Relaxed structures: MnGa

In MnGa, the spins of the Mn atoms were started parallel, alternating in sign from one plane of Mn to the next, or absent. Indices refer to the conventional cell of the ordered crystal (P4/mmm). On the cubic axes of the simpler crystal in which Mn and Ga aren't told apart, (001) is of the type {100}, (100) is of the type {110} and (110) is of the type {100}. The atoms, the lattice and the sizes of the moments relaxed in each state.

MnGa (P4/mmm), spins ferromagnetic, relaxed in PBEsol (VASP):
{"group": "P4/mmm", "cell": {"a": 2.672, "c": 3.575}, "sites": [["Ga", "1a", 0, 0, 0], ["Mn", "1d", 0.5, 0.5, 0.5]]}

MnGa (P4/mmm), spins alternating (001) planes, relaxed in PBEsol (VASP):
{"group": "P4/mmm", "cell": {"a": 2.73, "c": 3.423}, "sites": [["Ga", "1a", 0, 0, 0], ["Mn", "1d", 0.5, 0.5, 0.5]]}

MnGa (started in P4/mmm), spins alternating (100) planes, relaxed in PBEsol (VASP):
{"group": "Pmmm", "cell": {"a": 2.663, "b": 2.715, "c": 3.576}, "sites": [["Ga", "1a", 0, 0, 0], ["Mn", "1h", 0.5, 0.5, 0.5]]}

MnGa (P4/mmm), spins alternating (110) planes, relaxed in PBEsol (VASP):
{"group": "P4/mmm", "cell": {"a": 2.675, "c": 3.656}, "sites": [["Ga", "1a", 0, 0, 0], ["Mn", "1d", 0.5, 0.5, 0.5]]}

MnGa (P4/mmm), no spin, relaxed in PBEsol (VASP):
{"group": "P4/mmm", "cell": {"a": 2.886, "c": 2.877}, "sites": [["Ga", "1a", 0, 0, 0], ["Mn", "1d", 0.5, 0.5, 0.5]]}
